Relaxed structures: Zn2BiVO6

In Zn2BiVO6, one O atom in 24 (site 1 of 6) was replaced by P or As. All runs used one cell of 40 atoms, in which the atoms and the lattice relaxed.

Zn2BiVO6 (P-1), relaxed in r2SCAN+D3(BJ)-ATM:
{"group": "P-1", "cell": {"a": 5.698, "b": 6.851, "c": 6.868, "alpha": 80.21, "beta": 79.06, "gamma": 80.59}, "sites": [["Bi", "2i", 0.2178, 0.2976, 0.213], ["O", "2i", 0.0103, 0.3126, 0.8946], ["O", "2i", 0.1336, 0.6604, 0.6199], ["O", "2i", 0.1379, 0.9853, 0.2803], ["O", "2i", 0.3379, 0.9072, 0.8823], ["O", "2i", 0.3599, 0.1908, 0.4932], ["O", "2i", 0.4441, 0.6212, 0.1948], ["V", "2i", 0.2276, 0.8059, 0.1156], ["Zn", "2i", 0.274, 0.9093, 0.5881], ["Zn", "2i", 0.2798, 0.3885, 0.6701]]}

P substituting for O (site 1 of 6) in Zn2BiVO6 (P-1), 1 in 24, spin-polarized, relaxed in HSE06:
40
Lattice="4.4667 -0.8278 -6.9618 4.7169 -6.7058 0.0904 -7.0581 -6.7818 -0.0082" pbc="T T T"
V -1.308 -8.825 -6.189
O 4.297 -2.928 -6.165
O 3.155 -9.593 -6.067
V 4.649 -8.791 -6.118
O 1.352 -6.974 -6.081
O 7.419 -6.62 -6.094
O 1.107 -3.185 -5.688
O -0.093 -9.821 -5.574
Bi -0.79 -5.421 -5.366
O -1.564 -7.418 -5.179
Bi 5.218 -5.351 -5.193
O 4.6 -7.433 -5.038
Zn 2.832 -3.179 -4.78
Zn 1.663 -9.844 -4.731
O 3.33 -5.006 -4.265
O 2.17 -11.665 -4.234
Zn -3.599 -6.627 -4.193
Zn 2.221 -6.587 -4.228
O 0.362 -5.934 -3.549
O 2.946 -1.726 -3.475
O 1.786 -8.39 -3.396
O -0.709 -12.684 -3.309
O -0.037 -2.548 -2.762
Zn -0.089 -7.738 -2.691
Zn 5.786 -7.675 -2.686
O -1.243 -9.326 -2.595
Zn 0.617 -4.358 -2.39
Zn -0.727 -11.152 -2.127
O -2.552 -6.89 -1.86
O 3.595 -6.854 -1.691
Bi -3.089 -8.972 -1.632
Bi 2.915 -8.863 -1.601
O 2.364 -4.334 -1.424
O 0.919 -11.125 -1.07
O -5.353 -7.618 -0.804
O 0.541 -7.529 -0.755
O -2.125 -11.413 -0.665
V -2.786 -5.66 -0.686
V 3.438 -5.433 -0.697
P -0.715 -4.817 -0.548

P substituting for O (site 1 of 6) in Zn2BiVO6 (P-1), 1 in 24, spin-polarized, relaxed in PBEsol:
40
Lattice="4.3997 -0.8244 -6.8485 4.649 -6.6736 0.09 -6.9323 -6.7323 0.0021" pbc="T T T"
V -1.3 -8.758 -6.091
O 4.161 -2.922 -6.133
O 3.052 -9.523 -6.014
V 4.559 -8.71 -6.002
O 1.315 -6.946 -5.98
O 7.283 -6.608 -5.958
O 1.063 -3.203 -5.609
O -0.102 -9.824 -5.501
Bi -0.729 -5.343 -5.336
Bi 5.229 -5.281 -5.106
O -1.541 -7.369 -5.042
O 4.527 -7.39 -4.854
Zn 2.769 -3.185 -4.673
Zn 1.626 -9.801 -4.617
O 3.29 -4.982 -4.192
O 2.167 -11.583 -4.137
Zn 2.252 -6.597 -4.146
Zn -3.445 -6.615 -4.035
O 0.402 -5.895 -3.486
O 2.851 -1.733 -3.413
O 1.731 -8.354 -3.331
O -0.635 -12.596 -3.212
Zn -0.13 -7.666 -2.681
Zn 5.624 -7.629 -2.7
O -0.064 -2.569 -2.735
O -1.231 -9.27 -2.563
Zn 0.652 -4.325 -2.371
Zn -0.666 -11.048 -2.081
O -2.484 -6.827 -1.923
O 3.574 -6.837 -1.681
Bi -3.07 -8.918 -1.516
Bi 2.836 -8.883 -1.486
O 2.379 -4.255 -1.406
O 0.975 -10.953 -1.051
O -5.238 -7.539 -0.818
O 0.553 -7.407 -0.75
V -2.704 -5.609 -0.702
V 3.417 -5.422 -0.675
O -2.002 -11.351 -0.578
P -0.618 -4.878 -0.541

P substituting for O (site 1 of 6) in Zn2BiVO6 (P-1), 1 in 24, spin-polarized, relaxed in r2SCAN:
40
Lattice="4.4199 -0.8149 -6.8582 4.6645 -6.7118 0.1002 -6.9784 -6.7868 0.0087" pbc="T T T"
V -1.312 -8.798 -6.071
O 4.198 -2.897 -6.103
O 3.076 -9.573 -5.993
V 4.583 -8.768 -6.002
O 1.331 -6.999 -5.98
O 7.336 -6.659 -5.972
O 1.079 -3.203 -5.603
O -0.104 -9.851 -5.494
Bi -0.756 -5.393 -5.304
Bi 5.221 -5.324 -5.104
O -1.547 -7.41 -5.004
O 4.545 -7.422 -4.876
Zn 2.789 -3.192 -4.679
Zn 1.628 -9.854 -4.624
O 3.304 -4.998 -4.182
O 2.15 -11.65 -4.129
Zn 2.251 -6.618 -4.14
Zn -3.485 -6.657 -4.043
O 0.396 -5.924 -3.479
O 2.872 -1.74 -3.408
O 1.733 -8.396 -3.335
O -0.663 -12.687 -3.213
Zn -0.143 -7.718 -2.685
Zn 5.661 -7.667 -2.682
O -0.056 -2.568 -2.736
O -1.242 -9.34 -2.555
Zn 0.641 -4.34 -2.367
Zn -0.698 -11.135 -2.079
O -2.505 -6.889 -1.912
O 3.565 -6.863 -1.713
Bi -3.079 -8.976 -1.532
Bi 2.847 -8.892 -1.518
O 2.362 -4.297 -1.387
O 0.935 -11.079 -1.033
O -5.299 -7.572 -0.792
O 0.542 -7.501 -0.747
V -2.737 -5.666 -0.695
V 3.419 -5.455 -0.68
O -2.05 -11.44 -0.592
P -0.668 -4.86 -0.545

P substituting for O (site 1 of 6) in Zn2BiVO6 (P-1), 1 in 24, spin-polarized, relaxed in r2SCAN+D3(BJ)-ATM:
40
Lattice="4.3902 -0.8111 -6.818 4.6369 -6.6977 0.1041 -6.9377 -6.7729 0.0068" pbc="T T T"
O 4.161 -2.882 -6.079
O 3.042 -9.548 -5.973
V -1.309 -8.77 -6.037
V 4.545 -8.739 -5.965
O 1.318 -6.992 -5.944
O 7.285 -6.665 -5.928
O 1.064 -3.196 -5.576
O -0.108 -9.839 -5.476
Bi -0.742 -5.372 -5.281
Bi 5.205 -5.3 -5.071
O -1.533 -7.393 -4.954
O 4.499 -7.397 -4.832
Zn 1.613 -9.836 -4.589
Zn 2.767 -3.184 -4.645
O 2.14 -11.622 -4.093
Zn 2.258 -6.612 -4.106
O 3.291 -4.978 -4.144
Zn -3.452 -6.651 -4.009
O 0.402 -5.906 -3.461
O 2.843 -1.738 -3.378
O 1.708 -8.381 -3.31
O -0.654 -12.66 -3.191
Zn -0.169 -7.692 -2.684
Zn 5.608 -7.649 -2.671
O -0.072 -2.568 -2.731
O -1.246 -9.329 -2.55
Zn 0.641 -4.324 -2.361
Zn -0.69 -11.109 -2.067
O -2.468 -6.882 -1.914
O 3.54 -6.851 -1.715
Bi -3.069 -8.963 -1.506
Bi 2.811 -8.882 -1.493
O 2.348 -4.28 -1.364
O 0.94 -11.048 -1.025
O -5.266 -7.536 -0.792
O 0.541 -7.47 -0.746
V -2.716 -5.66 -0.696
V 3.399 -5.452 -0.673
O -2.031 -11.424 -0.575
P -0.658 -4.853 -0.538

As substituting for O (site 1 of 6) in Zn2BiVO6 (P-1), 1 in 24, spin-polarized, relaxed in HSE06:
40
Lattice="4.4651 -0.8027 -6.991 4.7294 -6.6976 0.1228 -7.0844 -6.7784 -0.0022" pbc="T T T"
V -1.334 -8.804 -6.203
O 4.302 -2.913 -6.177
V 4.657 -8.769 -6.112
O 1.313 -6.96 -6.098
O 7.415 -6.555 -6.09
O 3.163 -9.566 -6.039
O 1.108 -3.171 -5.726
O -0.115 -9.787 -5.575
Bi -0.822 -5.4 -5.373
O -1.608 -7.392 -5.205
Bi 5.232 -5.326 -5.14
O 4.625 -7.413 -5.03
Zn 2.827 -3.166 -4.809
Zn 1.643 -9.818 -4.737
Zn 2.195 -6.572 -4.257
O 3.307 -4.993 -4.264
O 2.149 -11.633 -4.212
Zn -3.624 -6.611 -4.2
O 0.344 -5.922 -3.561
O 2.95 -1.72 -3.493
O 1.785 -8.363 -3.396
O -0.718 -12.665 -3.26
O -0.033 -2.53 -2.794
Zn -0.083 -7.722 -2.669
O -1.25 -9.303 -2.586
Zn 5.803 -7.652 -2.644
Zn 0.669 -4.324 -2.448
Zn -0.738 -11.123 -2.083
O -2.607 -6.87 -1.87
Bi -3.113 -8.958 -1.646
Bi 2.92 -8.851 -1.607
O 3.621 -6.846 -1.639
O 2.386 -4.325 -1.429
O 0.893 -11.097 -1.012
O -5.376 -7.634 -0.793
O 0.532 -7.53 -0.727
V -2.841 -5.66 -0.676
V 3.449 -5.414 -0.666
O -2.14 -11.392 -0.627
As -0.682 -4.823 -0.534

As substituting for O (site 1 of 6) in Zn2BiVO6 (P-1), 1 in 24, spin-polarized, relaxed in PBEsol:
40
Lattice="4.3839 -0.7931 -6.8742 4.6554 -6.6634 0.1335 -6.9512 -6.728 0.004" pbc="T T T"
V -1.336 -8.733 -6.108
O 4.149 -2.904 -6.146
O 3.041 -9.495 -5.981
V 4.54 -8.671 -5.984
O 1.272 -6.931 -6.004
O 7.251 -6.534 -5.936
O 1.053 -3.162 -5.649
O -0.133 -9.786 -5.503
Bi -0.77 -5.317 -5.344
O -1.595 -7.338 -5.072
Bi 5.224 -5.237 -5.028
O 4.503 -7.353 -4.837
Zn 2.747 -3.161 -4.702
Zn 1.588 -9.771 -4.614
Zn 2.22 -6.585 -4.183
O 3.241 -4.957 -4.18
O 2.132 -11.546 -4.104
Zn -3.472 -6.597 -4.039
O 0.375 -5.885 -3.502
O 2.849 -1.724 -3.422
O 1.723 -8.326 -3.32
O -0.653 -12.577 -3.15
O -0.061 -2.556 -2.769
Zn -0.133 -7.644 -2.653
O -1.234 -9.254 -2.55
Zn 5.629 -7.606 -2.64
Zn 0.719 -4.291 -2.441
Zn -0.674 -11.022 -2.018
O -2.515 -6.808 -1.937
O 3.595 -6.829 -1.612
Bi -3.09 -8.899 -1.525
Bi 2.833 -8.872 -1.483
O 2.406 -4.245 -1.406
O 0.964 -10.922 -0.995
O -5.253 -7.555 -0.813
O 0.523 -7.381 -0.715
V -2.739 -5.606 -0.697
V 3.424 -5.402 -0.627
O -2.011 -11.334 -0.52
As -0.569 -4.877 -0.522

As substituting for O (site 1 of 6) in Zn2BiVO6 (P-1), 1 in 24, spin-polarized, relaxed in r2SCAN:
40
Lattice="4.4031 -0.7849 -6.8831 4.6695 -6.7013 0.1421 -6.9976 -6.784 0.0084" pbc="T T T"
V -1.346 -8.773 -6.088
O 4.185 -2.875 -6.115
O 3.062 -9.546 -5.967
V 4.564 -8.734 -5.989
O 1.284 -6.986 -5.998
O 7.303 -6.589 -5.952
O 1.067 -3.168 -5.637
O -0.135 -9.817 -5.499
Bi -0.795 -5.368 -5.309
O -1.599 -7.38 -5.032
Bi 5.214 -5.287 -5.037
O 4.518 -7.386 -4.865
Zn 2.768 -3.167 -4.706
Zn 1.591 -9.824 -4.624
Zn 2.221 -6.607 -4.176
O 3.256 -4.974 -4.173
O 2.113 -11.613 -4.098
Zn -3.515 -6.639 -4.05
O 0.37 -5.914 -3.49
O 2.87 -1.73 -3.415
O 1.725 -8.369 -3.329
O -0.684 -12.668 -3.16
O -0.052 -2.552 -2.77
Zn -0.146 -7.698 -2.657
Zn 5.664 -7.641 -2.62
O -1.249 -9.323 -2.545
Zn 0.707 -4.305 -2.435
Zn -0.71 -11.109 -2.026
O -2.539 -6.872 -1.923
O 3.587 -6.855 -1.649
Bi -3.1 -8.96 -1.542
Bi 2.842 -8.88 -1.516
O 2.386 -4.285 -1.385
O 0.91 -11.055 -0.972
O -5.312 -7.585 -0.787
O 0.526 -7.494 -0.717
V -2.781 -5.667 -0.687
V 3.425 -5.436 -0.636
O -2.061 -11.424 -0.541
As -0.634 -4.848 -0.532

As substituting for O (site 1 of 6) in Zn2BiVO6 (P-1), 1 in 24, spin-polarized, relaxed in r2SCAN+D3(BJ)-ATM:
40
Lattice="4.3691 -0.7789 -6.8413 4.6391 -6.688 0.1491 -6.954 -6.7719 0.0061" pbc="T T T"
V -1.346 -8.745 -6.054
O 4.142 -2.856 -6.091
O 1.271 -6.982 -5.961
O 3.023 -9.521 -5.945
V 4.518 -8.702 -5.948
O 7.244 -6.594 -5.903
O 1.047 -3.155 -5.608
O -0.143 -9.805 -5.481
Bi -0.782 -5.347 -5.285
O -1.588 -7.362 -4.983
Bi 5.19 -5.26 -4.998
O 4.461 -7.359 -4.816
Zn 2.742 -3.155 -4.672
Zn 1.57 -9.807 -4.585
O 2.099 -11.585 -4.058
Zn 2.228 -6.604 -4.141
O 3.234 -4.951 -4.129
Zn -3.481 -6.635 -4.017
O 0.375 -5.897 -3.472
O 2.84 -1.727 -3.383
O 1.698 -8.356 -3.3
O -0.677 -12.644 -3.134
O -0.069 -2.553 -2.766
Zn -0.174 -7.672 -2.653
Zn 5.606 -7.624 -2.607
O -1.251 -9.316 -2.541
Zn 0.71 -4.289 -2.432
Zn -0.702 -11.087 -2.009
O -2.493 -6.867 -1.926
O 3.559 -6.843 -1.648
Bi -3.088 -8.947 -1.514
Bi 2.804 -8.872 -1.488
O 2.371 -4.269 -1.36
O 0.915 -11.027 -0.958
O -5.276 -7.551 -0.788
O 0.521 -7.462 -0.712
V -2.754 -5.664 -0.688
V 3.402 -5.434 -0.625
O -2.043 -11.411 -0.52
As -0.62 -4.839 -0.524
